Computed properties of Ta3WO8 (P2/m)

This crystal was built from Nb3WO8 (P2/m; itself made from NbO2 by substitution) by replacing Nb by Ta.

We optimised the atoms and lattice with plane-wave PBEsol in VASP, keeping the symmetry. For comparison we relaxed it with the machine-learned potential SevenNet-l3i5.

Computing times, on virtual CPUs of a shared server
Method | k-points | One run
PBEsol (VASP) | 7×12×4 | 2.6 min on 4 CPUs
r2SCAN (VASP) | 7×12×4 | 3.8 min on 8 CPUs
SevenNet-l3i5 | n/a | under 1 s on 1 CPU
One run is the wall time to compute the 12-atom cell from scratch, at fixed geometry with those k-points, plus any analysis of its bands, orbitals and charges, which differs between methods.

The density of states is a broadened average over interpolated bands, and can be 20% or more from the value at the Fermi level itself.

The crystal is monoclinic (P2/m). Its primitive cell in extended XYZ format, in Å:
12
Lattice="0 -0.0185 4.9543 2.8105 0 0 0 9.9323 0.0024" pbc="T T T"
O 0 3.528 3.547
O 1.405 1.037 3.884
O 0 1.408 1.401
O 1.405 3.901 1.065
O 0 8.506 3.556
O 1.405 6.013 3.892
O 0 6.386 1.41
O 1.405 8.877 1.072
Ta 1.405 2.454 2.481
Ta 1.405 7.459 2.476
Ta 0 4.966 0.001
W 0 0 0

Property | Method and value
Formation energy (eV/atom) | PBEsol gives −2.485
Volume per atom (Å³) | PBEsol gives 11.52, SevenNet-l3i5 gives 12.24
Bulk modulus (GPa) | SevenNet-l3i5 gives 231
Density of states within 0.4 eV of E_F (states/eV per atom) | PBEsol gives 0.38

It has no band gap in PBEsol, and the states at the Fermi level are mainly Ta d and W d.

At 0 K, SevenNet-l3i5 finds it unstable, with imaginary vibration in a supercell of 48 atoms (down to 96i cm⁻¹).